Relaxed structures: PtNi2

Films of PtNi2 were cut with (001) or (010) faces. Each has the bulk's composition, and bare surfaces. The in-plane lattice was held at the bulk's, and all atoms relaxed.

PtNi2 (Cmcm), spin-polarized, relaxed in r2SCAN:
{"group": "Cmcm", "cell": {"a": 3.614, "b": 11.025, "c": 3.702}, "sites": [["Ni", "4c", 0, 0.0881, 0.75], ["Ni", "4c", 0, 0.251, 0.25], ["Pt", "4c", 0, 0.4113, 0.75]]}

PtNi2 (Cmcm), spin-polarized, relaxed in PBEsol:
{"group": "Cmcm", "cell": {"a": 3.588, "b": 10.97, "c": 3.679}, "sites": [["Ni", "4c", 0, 0.0875, 0.75], ["Ni", "4c", 0, 0.2508, 0.25], ["Pt", "4c", 0, 0.4117, 0.75]]}

The (001) surface of PtNi2 (Cmcm), 9.2 Å film, spin-polarized, relaxed in r2SCAN:
15
Lattice="3.6143 0 0 -1.8071 5.5124 0 0 0 20.3572" pbc="T T F"
Pt 1.807 0.963 6.473
Ni 1.807 4.558 6.537
Ni 0 2.727 6.593
Ni 0 0.989 8.304
Ni 1.807 2.745 8.333
Pt 0 4.54 8.299
Pt 1.807 0.969 10.179
Ni 0 2.794 10.179
Ni 1.807 4.551 10.179
Ni 1.807 2.745 12.025
Ni 0 0.989 12.053
Pt 0 4.54 12.058
Ni 0 2.727 13.764
Ni 1.807 4.558 13.821
Pt 1.807 0.963 13.885

The (001) surface of PtNi2 (Cmcm), 9.2 Å film, spin-polarized, relaxed in PBEsol:
15
Lattice="3.5884 0 0 -1.7942 5.4851 0 0 0 20.3572" pbc="T T F"
Pt 1.794 0.965 6.502
Ni 0 2.728 6.619
Ni 1.794 4.54 6.575
Ni 0 0.949 8.328
Ni 1.794 2.74 8.331
Pt 0 4.523 8.329
Pt 1.794 0.978 10.179
Ni 0 2.761 10.179
Ni 1.794 4.529 10.179
Ni 0 0.949 12.029
Ni 1.794 2.74 12.026
Pt 0 4.523 12.029
Ni 0 2.728 13.739
Ni 1.794 4.54 13.782
Pt 1.794 0.965 13.855

The (010) surface of PtNi2 (Cmcm), 11.0 Å film, spin-polarized, relaxed in r2SCAN:
12
Lattice="3.7023 0 0 0 3.6143 0 0 0 22.0512" pbc="T T F"
Pt 2.777 1.807 6.507
Ni 0.926 0 6.601
Ni 0.926 1.807 8.246
Ni 2.777 0 8.269
Pt 0.926 0 10.048
Ni 2.777 1.807 10.039
Pt 2.777 0 12.004
Ni 0.926 1.807 12.012
Ni 0.926 0 13.783
Ni 2.777 1.807 13.805
Ni 2.777 0 15.451
Pt 0.926 1.807 15.544

The (010) surface of PtNi2 (Cmcm), 11.0 Å film, spin-polarized, relaxed in PBEsol:
12
Lattice="3.6786 0 0 0 3.5884 0 0 0 22.0512" pbc="T T F"
Pt 2.759 1.794 6.525
Ni 0.92 0 6.597
Ni 2.759 0 8.278
Ni 0.92 1.794 8.262
Pt 0.92 0 10.056
Ni 2.759 1.794 10.053
Pt 2.759 0 11.996
Ni 0.92 1.794 11.999
Ni 0.92 0 13.773
Ni 2.759 1.794 13.789
Ni 2.759 0 15.454
Pt 0.92 1.794 15.527
